Computed properties of PbCa3O4 (Pm-3m)

This crystal was derived from SrCa3O4 (Pm-3m) by replacing Sr by Pb.

Method
HSE06: hybrid DFT (VASP), gave the structure
r2SCAN: meta-GGA DFT (VASP), relaxed for itself
RPA@r2SCAN: random-phase approximation (VASP), at the HSE06 geometry

Computing times, on virtual CPUs of a shared Intel Xeon server
Method | k-points | One run
HSE06 (VASP) | 3×3×3 | not given
r2SCAN (VASP) | 5×5×5 | not given
rSCAN (GPAW) | 5×5×5 | 4.7 min on 2 CPUs
SCAN+rVV10 (VASP) | 5×5×5 | not given
RPA@r2SCAN (VASP) | n/a | not given
One run is the wall time to compute the 8-atom cell from scratch, at fixed geometry with those k-points, plus any analysis of its bands, orbitals and charges, which differs between methods. Semilocal runs correct the energies, forces and stresses of HSE06 (VASP) for a coarse k-mesh, and a single run's time leaves them out. The RPA's time for a cell covers about twenty starts of its program, on the primitive cell and several k-meshes, which count as one run.

Spin-orbit coupling is left out of the properties listed below, though the crystal holds Pb. The RPA's numerical error is about 5 meV per atom in a crystal with a clear gap and 15 in one without, or at times three times that, so it doesn't resolve smaller differences. The HSE06 k-mesh is coarse, which can put its gap about 0.05 eV off.

Structure
The crystal is cubic (Pm-3m). Its primitive cell in fractional coordinates:
a, b, c = 4.935, 4.935, 4.935 Å; α, β, γ = 90°, 90°, 90°
O 0.5 0.5 0.5
O 0.5 0 0
O 0 0.5 0
O 0 0 0.5
Ca 0 0.5 0.5
Ca 0.5 0 0.5
Ca 0.5 0.5 0
Pb 0 0 0

Properties
Property | Method and value
Band gap (eV) | HSE06 gives 1.58, r2SCAN gives 1.15
Formation energy (eV/atom) | HSE06 gives −2.441, r2SCAN gives −2.656, RPA@r2SCAN gives −2.632
Volume per atom (Å³) | HSE06 gives 15.03, r2SCAN gives 15.03
Bulk modulus (GPa) | HSE06 gives 103, r2SCAN gives 112
Harmonic-mean electron mass (m_e) | r2SCAN gives 0.720
Harmonic-mean hole mass (m_e) | r2SCAN gives 0.14

Local-orbital PBEsol+D3 in the program SIESTA disagrees on the band gap, giving 0.61 eV. WC in the program GPAW disagrees on the band gap, giving 0.65 eV.

Stability
At 0 K, PBEsol in the program Quantum ESPRESSO finds no imaginary vibration at the zone centre, though the machine-learned potential SevenNet-l3i5 finds it unstable, with imaginary vibration at the zone centre (down to 108i cm⁻¹).